Relaxed structures: LiMgH3

Films of LiMgH3 with (11-20) faces were cut to different thicknesses. Each has the bulk's composition, and bare surfaces. The in-plane lattice was held at the bulk's, and all atoms relaxed.

LiMgH3 (R-3), relaxed in r2SCAN (VASP):
{"group": "R-3", "cell": {"a": 4.963, "c": 13.33}, "sites": [["H", "18f", 0.0086, 0.3039, 0.2521], ["Li", "6c", 0, 0, 0.1431], ["Mg", "6c", 0, 0, 0.3519]]}

The (11-20) surface of LiMgH3 (R-3), 5.0 Å film, relaxed in HSE06 (VASP):
20
Lattice="7.252 -0.0317 0 -0.4248 5.2668 0 0 0 17.4931" pbc="T T F"
H 4.516 2.826 6.646
H 0.128 4.26 6.65
H 2.893 0.23 6.792
Li 2.905 3.73 7.169
Mg 5.758 3.958 7.436
Mg 1.225 0.562 7.537
Li 4.25 1.182 7.723
H 6.545 0.789 7.893
H 1.883 2.388 8.072
H 4.104 4.581 8.37
H 6.137 3.271 9.123
H 1.531 0.23 9.421
H 4.12 1.797 9.6
Li 6.416 1.403 9.771
Mg 2.188 2.055 9.956
Mg 4.483 3.895 10.057
Li 0.084 4.154 10.324
H 0.521 2.387 10.701
H 2.861 3.624 10.844
H 5.724 5.026 10.847

The (11-20) surface of LiMgH3 (R-3), 5.0 Å film, relaxed in PBEsol (VASP):
20
Lattice="7.2224 0.0011 0 -0.3994 5.2308 0 0 0 17.4931" pbc="T T F"
H 4.509 2.832 6.635
H 0.19 4.206 6.656
H 2.899 0.274 6.76
Li 2.895 3.727 7.166
Mg 5.766 3.95 7.433
Mg 1.226 0.58 7.524
Li 4.263 1.203 7.711
H 6.495 0.82 7.869
H 1.88 2.396 8.092
H 4.092 4.579 8.368
H 6.143 3.269 9.125
H 1.531 0.22 9.401
H 4.139 1.797 9.624
Li 6.371 1.414 9.782
Mg 2.185 2.036 9.969
Mg 4.468 3.898 10.06
Li 0.117 4.12 10.327
H 0.512 2.342 10.733
H 2.822 3.641 10.837
H 5.726 5.016 10.858

The (11-20) surface of LiMgH3 (R-3), 5.0 Å film, relaxed in r2SCAN (VASP):
20
Lattice="7.2541 -0.0408 0 -0.4315 5.2724 0 0 0 17.4931" pbc="T T F"
H 4.519 2.84 6.643
H 0.143 4.251 6.675
H 2.892 0.242 6.781
Li 2.89 3.74 7.149
Mg 5.756 3.972 7.44
Mg 1.228 0.569 7.531
Li 4.242 1.177 7.713
H 6.548 0.772 7.87
H 1.895 2.379 8.081
H 4.1 4.581 8.374
H 6.134 3.267 9.119
H 1.517 0.237 9.412
H 4.117 1.803 9.623
Li 6.423 1.398 9.78
Mg 2.183 2.047 9.962
Mg 4.478 3.876 10.053
Li 0.09 4.148 10.344
H 0.519 2.374 10.712
H 2.837 3.637 10.818
H 5.715 5.007 10.851

The (11-20) surface of LiMgH3 (R-3), 7.4 Å film, relaxed in HSE06 (VASP):
30
Lattice="7.252 -0.0317 0 -0.4248 5.2668 0 0 0 19.9751" pbc="T T F"
H 0.096 4.185 6.633
H 2.943 0.154 6.673
H 4.547 2.84 6.68
Li 2.912 3.682 7.312
Mg 1.234 0.501 7.378
Li 4.337 1.138 7.493
Mg 5.776 3.93 7.547
H 6.514 0.758 7.829
H 1.826 2.241 8.075
H 4.12 4.537 8.471
H 1.244 5.18 9.119
H 4.212 1.858 9.307
H 6.245 3.344 9.302
Li 6.202 1.375 9.687
Mg 2.382 1.546 9.844
Mg 4.445 3.689 10.132
Li 0.625 3.86 10.288
H 0.582 1.891 10.673
H 2.615 3.377 10.668
H 5.583 0.055 10.856
H 2.707 0.698 11.504
H 5.001 2.994 11.9
H 0.313 4.477 12.146
Mg 1.051 1.305 12.428
Li 2.49 4.097 12.482
Mg 5.593 4.734 12.597
Li 3.915 1.553 12.663
H 6.731 1.05 13.342
H 2.28 2.395 13.295
H 3.884 5.081 13.302

The (11-20) surface of LiMgH3 (R-3), 7.4 Å film, relaxed in PBEsol (VASP):
30
Lattice="7.2224 0.0011 0 -0.3994 5.2308 0 0 0 19.9751" pbc="T T F"
H 0.14 4.145 6.64
H 2.925 0.212 6.656
H 4.51 2.869 6.673
Li 2.871 3.698 7.34
Mg 1.21 0.543 7.364
Li 4.349 1.157 7.47
Mg 5.774 3.913 7.551
H 6.464 0.816 7.805
H 1.777 2.271 8.118
H 4.109 4.571 8.478
H 1.293 5.119 9.083
H 4.219 1.892 9.272
H 6.239 3.374 9.319
Li 6.172 1.406 9.696
Mg 2.401 1.518 9.835
Mg 4.422 3.714 10.14
Li 0.651 3.826 10.279
H 0.584 1.857 10.656
H 2.604 3.339 10.703
H 5.53 0.112 10.892
H 2.714 0.661 11.497
H 5.046 2.961 11.857
H 0.359 4.416 12.17
Mg 1.049 1.319 12.424
Li 2.474 4.075 12.505
Li 3.952 1.534 12.636
Mg 5.613 4.689 12.611
H 6.683 1.087 13.335
H 2.313 2.363 13.302
H 3.898 5.019 13.32

The (11-20) surface of LiMgH3 (R-3), 7.4 Å film, relaxed in r2SCAN (VASP):
30
Lattice="7.2541 -0.0408 0 -0.4315 5.2724 0 0 0 19.9751" pbc="T T F"
H 0.114 4.189 6.644
H 2.958 0.166 6.674
H 4.564 2.843 6.678
Li 2.914 3.683 7.285
Mg 1.25 0.508 7.374
Li 4.371 1.13 7.5
Mg 5.783 3.942 7.545
H 6.522 0.738 7.814
H 1.828 2.242 8.078
H 4.127 4.527 8.467
H 1.226 5.202 9.12
H 4.209 1.849 9.319
H 6.242 3.335 9.295
Li 6.209 1.362 9.687
Mg 2.375 1.555 9.849
Mg 4.447 3.677 10.126
Li 0.613 3.869 10.288
H 0.581 1.897 10.68
H 2.614 3.383 10.656
H 5.596 0.03 10.855
H 2.696 0.705 11.508
H 4.994 2.989 11.897
H 0.3 4.493 12.161
Mg 1.039 1.29 12.43
Li 2.452 4.101 12.475
Mg 5.573 4.723 12.602
Li 3.909 1.548 12.69
H 6.709 1.042 13.331
H 2.258 2.389 13.297
H 3.864 5.065 13.301

The (11-20) surface of LiMgH3 (R-3), 9.9 Å film, relaxed in HSE06 (VASP):
40
Lattice="7.252 -0.0317 0 -0.4248 5.2668 0 0 0 22.457" pbc="T T F"
H 4.534 2.889 6.641
H 0.142 4.235 6.65
H 2.908 0.278 6.68
Li 2.849 3.753 7.268
Mg 1.213 0.59 7.435
Li 4.347 1.187 7.495
Mg 5.774 3.984 7.493
H 6.499 0.773 7.848
H 1.762 2.325 8.211
H 4.091 4.569 8.417
H 1.328 5.192 9.123
H 6.229 3.367 9.226
H 4.174 1.826 9.286
Li 6.099 1.429 9.877
Mg 2.406 1.498 9.956
Li 0.698 3.743 10.046
Mg 4.386 3.67 10.028
H 0.6 1.826 10.735
H 2.615 3.369 10.671
H 5.018 5.206 10.977
H 5.223 2.646 11.48
H 2.813 0.792 11.722
H 0.373 4.516 11.786
Li 2.291 4.141 12.411
Mg 5.855 4.183 12.429
Mg 1.008 1.119 12.501
Li 4.566 1.157 12.58
H 6.491 0.76 13.171
H 4.012 4.485 13.231
H 1.66 2.692 13.334
H 6.15 3.283 14.04
H 1.652 0.293 14.246
H 4.166 1.813 14.609
Li 6.318 1.399 14.962
Mg 2.201 2.027 15.022
Mg 4.467 3.868 14.964
Li 0.139 4.131 15.189
H 0.506 2.339 15.777
H 2.847 3.65 15.807
H 5.707 4.963 15.816

The (11-20) surface of LiMgH3 (R-3), 9.9 Å film, relaxed in PBEsol (VASP):
40
Lattice="7.2224 0.0011 0 -0.3994 5.2308 0 0 0 22.457" pbc="T T F"
H 4.489 2.97 6.644
H 2.871 0.409 6.677
H 0.195 4.233 6.692
Li 2.787 3.831 7.319
Mg 1.175 0.692 7.443
Li 4.345 1.263 7.485
Mg 5.763 4.02 7.507
H 6.438 0.873 7.824
H 1.703 2.405 8.304
H 4.073 4.65 8.436
H 1.388 5.17 9.082
H 4.172 1.888 9.265
H 6.207 3.425 9.252
Li 6.055 1.489 9.902
Mg 2.429 1.492 9.972
Li 0.748 3.707 9.986
Mg 4.345 3.721 10.043
H 0.592 1.821 10.728
H 2.594 3.365 10.71
H 5.014 5.226 11.015
H 5.22 2.622 11.442
H 2.819 0.795 11.729
H 0.418 4.481 11.747
Mg 5.89 4.127 12.414
Mg 0.983 1.124 12.485
Li 2.264 4.14 12.471
Li 4.579 1.128 12.555
H 6.462 0.729 13.192
H 4.028 4.423 13.205
H 1.625 2.677 13.375
H 6.162 3.198 14.021
H 1.708 0.211 14.153
H 4.196 1.744 14.633
Li 6.289 1.354 14.972
Mg 2.237 1.924 15.014
Mg 4.471 3.828 14.95
Li 0.226 4.015 15.138
H 0.54 2.207 15.78
H 2.818 3.614 15.765
H 5.746 4.878 15.813

The (11-20) surface of LiMgH3 (R-3), 9.9 Å film, relaxed in r2SCAN (VASP):
40
Lattice="7.2541 -0.0408 0 -0.4315 5.2724 0 0 0 22.457" pbc="T T F"
H 4.539 2.892 6.643
H 2.913 0.288 6.683
H 0.151 4.234 6.668
Li 2.832 3.755 7.264
Mg 1.219 0.596 7.432
Li 4.368 1.179 7.507
Mg 5.772 3.99 7.491
H 6.505 0.757 7.834
H 1.757 2.322 8.22
H 4.093 4.56 8.416
H 1.323 5.205 9.118
H 6.223 3.363 9.222
H 4.169 1.822 9.296
Li 6.098 1.421 9.89
Mg 2.399 1.505 9.957
Mg 4.39 3.662 10.024
Li 0.7 3.751 10.046
H 0.604 1.825 10.74
H 2.618 3.369 10.665
H 5.013 5.196 10.977
H 5.221 2.651 11.48
H 2.807 0.791 11.717
H 0.361 4.519 11.792
Li 2.28 4.137 12.411
Mg 5.844 4.186 12.433
Mg 1.012 1.111 12.5
Li 4.568 1.154 12.567
H 6.496 0.753 13.161
H 4.011 4.485 13.235
H 1.657 2.683 13.339
H 6.141 3.288 14.041
H 1.654 0.294 14.237
H 4.161 1.818 14.623
Li 6.297 1.396 14.95
Mg 2.192 2.02 15.025
Mg 4.462 3.858 14.966
Li 0.147 4.134 15.193
H 0.498 2.328 15.774
H 2.829 3.654 15.789
H 5.695 4.956 15.814
